Relaxed structures: DyPtGa

Films of DyPtGa with (001) faces were cut to different thicknesses. Each has the bulk's composition, and bare surfaces. The in-plane lattice was held at the bulk's, and all atoms relaxed.

DyPtGa (Pnma), spin-polarized, relaxed in PBEsol:
{"group": "Pnma", "cell": {"a": 6.81, "b": 4.378, "c": 7.636}, "sites": [["Dy", "4c", 0.0185, 0.25, 0.8051], ["Ga", "4c", 0.1649, 0.25, 0.4278], ["Pt", "4c", 0.2236, 0.75, 0.6045]]}

The (001) surface of DyPtGa (Pnma), 3.8 Å film, spin-polarized, relaxed in PBEsol:
6
Lattice="6.8104 0 0 0 4.3784 0 0 0 15.9768" pbc="T T F"
Dy 6.193 1.095 6.724
Ga 2.597 3.284 6.924
Pt 1.914 1.095 7.964
Pt 4.896 3.284 8.013
Ga 4.214 1.095 9.052
Dy 0.617 3.284 9.253
